Relaxed structures: Cs2TcF6

In Cs2TcF6, every Tc atom was replaced by Mn or Re. Each began in the structure of Cs2TcF6, and the atoms and the lattice relaxed within its symmetry.

Cs2TcF6 (P-3m1), relaxed in LDA (Quantum ESPRESSO):
{"group": "P-3m1", "cell": {"a": 6.047, "c": 4.758}, "sites": [["Cs", "2d", "1/3", "2/3", 0.7062], ["F", "6i", 0.1532, 0.3065, 0.2235], ["Tc", "1a", 0, 0, 0]]}

Cs2MnF6 (P-3m1), spin-polarized, relaxed in r2SCAN (VASP):
{"group": "P-3m1", "cell": {"a": 6.113, "c": 4.96}, "sites": [["Cs", "2d", "1/3", "2/3", 0.7003], ["F", "6i", 0.1422, 0.2843, 0.2068], ["Mn", "1a", 0, 0, 0]]}

Cs2ReF6 (P-3m1), spin-polarized, relaxed in LDA (Quantum ESPRESSO):
{"group": "P-3m1", "cell": {"a": 6.097, "c": 4.745}, "sites": [["Cs", "2d", "1/3", "2/3", 0.7059], ["F", "6i", 0.1551, 0.3103, 0.2226], ["Re", "1a", 0, 0, 0]]}
